PdNiSi (P3m1)

This crystal was built from PtNiSi (P3m1; itself made from Ni2Si by substitution) by replacing Pt by Pd.

PBE: plane-wave DFT (VASP), gave the structure
MACE-MPA-0: machine-learned potential, relaxed for itself

Computing times, on virtual CPUs of a shared server
Method | k-points | One run
PBE (VASP) | 11×11×6 | 67 s on 1 CPU
revTPSS (VASP) | 11×11×6 | 3.5 min on 2 CPUs
MACE-MPA-0 | n/a | under 1 s on 1 CPU
One run is the wall time to compute the 6-atom cell from scratch, at fixed geometry with those k-points, plus any analysis of its bands, orbitals and charges, which differs between methods.

The properties listed below are for a state with no moment on Ni. The plasma energy is the unscreened one, from the bands' slopes on the Fermi surface, which was sampled on a fine grid of its own, and not on the k-mesh. It is not the plasmon's energy, which is shifted by transitions between bands. Among metals that have been measured, Drude fits to optical data mostly come within 10% of such values for simple and noble metals. They are up to about 40% lower for transition metals and their compounds, and lower still for strongly correlated ones. The mean over directions is a root mean square. The product ρλ of resistivity and mean free path follows from the Fermi surface alone, which was sampled on a fine grid of its own, and not on the k-mesh. It assumes one mean free path λ for all electrons, and gives neither ρ nor λ by itself. The smaller it is, the less resistivity a thin film's or wire's surfaces add. As a guide to real films it is rough: among metals that have been measured, fits to resistivity against thickness match it for some, and are larger for most, at times tenfold. The mean over directions is a harmonic one.

data_PdNiSi
_symmetry_space_group_name_H-M 'P3m1'
_symmetry_Int_Tables_number 156
_cell_length_a 3.912
_cell_length_b 3.912
_cell_length_c 6.085
_cell_angle_alpha 90
_cell_angle_beta 90
_cell_angle_gamma 120
loop_
_atom_site_label
_atom_site_fract_x
_atom_site_fract_y
_atom_site_fract_z
Si1 0 0 0.1546
Si2 0.6667 0.3333 0.7161
Ni1 0 0 0.7874
Ni2 0.3333 0.6667 0.0121
Pd1 0.6667 0.3333 0.2814
Pd2 0.3333 0.6667 0.5483

Method | Formation energy (eV/atom) | Volume per atom (Å³) | Drude plasma energy (mean over directions), in eV | Resistivity times mean free path, ρλ (mean over directions), in 10⁻¹⁶ Ω m²
PBE | −0.475 | 13.45 | 5.47 | 10.7
MACE-MPA-0 | −0.471 | 13.49 | n/a | n/a

It has no band gap in PBE, and the states at the Fermi level are mainly Ni d and Pd d. Local-orbital vdW-DF-C09 in the program SIESTA has no result, as it relaxes the crystal to another structure.

At 0 K, MACE-MPA-0 finds no imaginary vibration in a supercell of 48 atoms.